Relaxed structures: InPS4

A uniaxial stress strained InPS4 along [001]. Positive strain is tensile. The atoms and the rest of the lattice relaxed, so that the only stress is the imposed one.

InPS4 (I-4), -3% uniaxial strain along [001], relaxed in PBEsol (GPAW):
{"group": "I-4", "cell": {"a": 5.722, "c": 8.688}, "sites": [["In", "2a", 0, 0, 0], ["P", "2c", 0, 0.5, 0.25], ["S", "8g", 0.1922, 0.7396, 0.3726]]}

InPS4 (I-4), -1.5% uniaxial strain along [001], relaxed in PBEsol (GPAW):
{"group": "I-4", "cell": {"a": 5.68, "c": 8.823}, "sites": [["In", "2a", 0, 0, 0], ["P", "2c", 0, 0.5, 0.25], ["S", "8g", 0.1927, 0.741, 0.3717]]}

InPS4 (I-4), +1.5% uniaxial strain along [001], relaxed in PBEsol (GPAW):
{"group": "I-4", "cell": {"a": 5.602, "c": 9.091}, "sites": [["In", "2a", 0, 0, 0], ["P", "2c", 0, 0.5, 0.25], ["S", "8g", 0.1937, 0.7434, 0.37]]}

InPS4 (I-4), +3% uniaxial strain along [001], relaxed in PBEsol (GPAW):
{"group": "I-4", "cell": {"a": 5.564, "c": 9.226}, "sites": [["In", "2a", 0, 0, 0], ["P", "2c", 0, 0.5, 0.25], ["S", "8g", 0.1943, 0.7446, 0.3692]]}

InPS4 (I-4), +3% uniaxial strain along [001], other dimensions held, relaxed in PBEsol (GPAW):
{"group": "I-4", "cell": {"a": 5.638, "c": 9.226}, "sites": [["In", "2a", 0, 0, 0], ["P", "2c", 0, 0.5, 0.25], ["S", "8g", 0.1955, 0.7391, 0.3689]]}
